Relaxed structures: Mn2RuSn

In Mn2RuSn, one Sn atom in 8 was replaced by Ga or Ge. All runs used one cell of 32 atoms, in which the atoms and the lattice relaxed.

Ga substituting for Sn in Mn2RuSn (F-43m), 1 in 8, spin-polarized, relaxed in r2SCAN (doubtful: the run may have ended in a false, metastable or unconverged electronic or spin state):
{"group": "F-43m", "cell": {"a": 12.559}, "sites": [["Ga", "4a", 0, 0, 0], ["Mn", "4c", 0.25, 0.25, 0.25], ["Mn", "4d", 0.25, 0.25, 0.75], ["Mn", "16e", 0.1194, 0.1194, 0.1194], ["Mn", "16e", 0.1251, 0.1251, 0.6251], ["Mn", "24f", 0, 0, 0.25], ["Ru", "16e", 0.1227, 0.1227, 0.8773], ["Ru", "16e", 0.1244, 0.1244, 0.3756], ["Sn", "4b", 0, 0, 0.5], ["Sn", "24g", 0.0013, 0.25, 0.25]]}

Ga substituting for Sn in Mn2RuSn (F-43m), 1 in 8, spin-polarized, relaxed in PBEsol (doubtful):
{"group": "F-43m", "cell": {"a": 12.092}, "sites": [["Ga", "4a", 0, 0, 0], ["Mn", "4c", 0.25, 0.25, 0.25], ["Mn", "4d", 0.25, 0.25, 0.75], ["Mn", "16e", 0.1215, 0.1215, 0.1215], ["Mn", "16e", 0.1249, 0.1249, 0.6249], ["Mn", "24f", 0, 0, 0.2485], ["Ru", "16e", 0.1216, 0.1216, 0.8784], ["Ru", "16e", 0.125, 0.125, 0.375], ["Sn", "4b", 0, 0, 0.5], ["Sn", "24g", 0.0006, 0.25, 0.75]]}

Ge substituting for Sn in Mn2RuSn (F-43m), 1 in 8, spin-polarized, relaxed in r2SCAN (doubtful: the run may have ended in a false, metastable or unconverged electronic or spin state):
{"group": "F-43m", "cell": {"a": 12.565}, "sites": [["Ge", "4a", 0, 0, 0], ["Mn", "4c", 0.25, 0.25, 0.25], ["Mn", "4d", 0.25, 0.25, 0.75], ["Mn", "16e", 0.1198, 0.1198, 0.1198], ["Mn", "16e", 0.125, 0.125, 0.625], ["Mn", "24f", 0, 0, 0.2511], ["Ru", "16e", 0.1207, 0.1207, 0.8793], ["Ru", "16e", 0.1246, 0.1246, 0.3754], ["Sn", "4b", 0, 0, 0.5], ["Sn", "24g", 0.0009, 0.25, 0.25]]}

Ge substituting for Sn in Mn2RuSn (F-43m), 1 in 8, spin-polarized, relaxed in PBEsol (doubtful):
{"group": "F-43m", "cell": {"a": 12.079}, "sites": [["Ge", "4a", 0, 0, 0], ["Mn", "4c", 0.25, 0.25, 0.25], ["Mn", "4d", 0.25, 0.25, 0.75], ["Mn", "16e", 0.1209, 0.1209, 0.1209], ["Mn", "16e", 0.125, 0.125, 0.625], ["Mn", "24f", 0, 0, 0.2498], ["Ru", "16e", 0.1204, 0.1204, 0.8796], ["Ru", "16e", 0.1253, 0.1253, 0.3747], ["Sn", "4b", 0, 0, 0.5], ["Sn", "24g", 0.001, 0.25, 0.75]]}
